Magnetic moments of Ba3MgMnO6 (R-3c)

The starting structure is that of Sr3ZnPtO6 (R-3c), with Pt replaced by Mn, Zn replaced by Mg, and Sr replaced by Ba.

VASP relaxed the atoms and the lattice in PBE+U, with PBE PAW potentials (O, Mg, Mn_pv, Ba_sv_GW), a 520 eV cutoff, Gaussian smearing of 0.05 eV, U = 3.9 eV on Mn d and 3×3×3 k-points along the computed cell's own vectors. r2SCAN was run once at that geometry, with no U, from the same starting spins. The spins are collinear and spin–orbit coupling is left out, so no moment has an orbital part. An atom's moment is the part within a sphere round it, so the atoms' moments needn't add up to the cell's. In a test, such moments on V to Ni lay typically 0.2 to 0.4 μB from measured ordered moments. In a test, a search of spin orders like the one below ended with antiparallel spins for three in four known antiferromagnets, and with parallel ones for seven in eight ferromagnets.

Computing times, on virtual CPUs of a shared server
Method | k-points | Work | Runs | Total CPU time
PBE+U (VASP) | 3×3×3 | 1 cell of 22 atoms, relaxed | 4 | 41 min
r2SCAN (VASP) | 3×3×3 | 1 cell of 22 atoms, fixed geometry | 1 | 21 min
A total includes any relaxation, mostly from another method's geometry, and further runs for band edges, spin states, other properties or references, whose cells and meshes can differ.

The PBE+U formation energy is against the pure elements, each relaxed by the same method but with no U on Mn. It includes the fitted corrections of Wang et al. (2021) that the Materials Project uses: −0.687 eV for each O and −1.668 eV for each Mn. In a test on known compounds, such values lay typically 0.05 eV per atom from measured enthalpies, and over 0.18 in one case of ten. It doesn't show whether the crystal is stable against other compounds.

The crystal is trigonal (R-3c). Its 22-atom cell in JSON:
{"lattice_angstrom": [[5.1098, 2.9502, 3.7116], [-5.1098, 2.9502, 3.7116], [0.0, -5.9003, 3.7116]], "species": ["O", "O", "O", "O", "O", "O", "O", "O", "O", "O", "O", "O", "Mg", "Mg", "Mn", "Mn", "Ba", "Ba", "Ba", "Ba", "Ba", "Ba"], "fractional": [[0.0932, 0.2696, 0.9684], [0.9684, 0.0932, 0.2696], [0.2696, 0.9684, 0.0932], [0.2304, 0.4068, 0.5316], [0.5316, 0.2304, 0.4068], [0.4068, 0.5316, 0.2304], [0.9068, 0.7304, 0.0316], [0.0316, 0.9068, 0.7304], [0.7304, 0.0316, 0.9068], [0.7696, 0.5932, 0.4684], [0.5932, 0.4684, 0.7696], [0.4684, 0.7696, 0.5932], [0.75, 0.75, 0.75], [0.25, 0.25, 0.25], [0.5, 0.5, 0.5], [0.0, 0.0, 0.0], [0.75, 0.3891, 0.1109], [0.1109, 0.75, 0.3891], [0.6109, 0.8891, 0.25], [0.25, 0.6109, 0.8891], [0.8891, 0.25, 0.6109], [0.3891, 0.1109, 0.75]]}

Spin moments in μB, in the same order of atoms:
PBE+U: 0.04 0.04 0.04 −0.04 −0.04 −0.04 0.04 0.04 0.04 −0.04 −0.04 −0.04 0.00 0.00 3.15 −3.15 0.00 0.00 0.00 0.00 0.00 0.00
r2SCAN: 0.01 0.01 0.01 −0.01 −0.01 −0.01 0.01 0.01 0.01 −0.01 −0.01 −0.01 0.00 0.00 2.92 −2.92 0.00 0.00 0.00 0.00 0.00 0.00

Property | Method and value
Net spin moment of the 22-atom cell | PBE+U gives 0.00 μB, r2SCAN gives 0.00 μB
Formation energy | PBE+U gives −2.774 eV/atom
Volume | PBE+U gives 15.26 Å³ per atom

In PBE+U the state given has antiparallel spins that cancel, and a gap at the computed k-points. Its spins started with sizes of 5 μB on Mn. The crystal was first relaxed from a start with parallel spins, and one other pattern of signs was then tried at that geometry. That lay 3 meV per atom of Mn below the first state, so it was relaxed in its turn and is the one given. The first had parallel spins, with a net moment of 6.00 μB for this cell. So small a difference leaves the true order open. The relaxation kept the symmetry of the atoms and their starting spins. Any distortions of under 0.02 Å were then averaged out.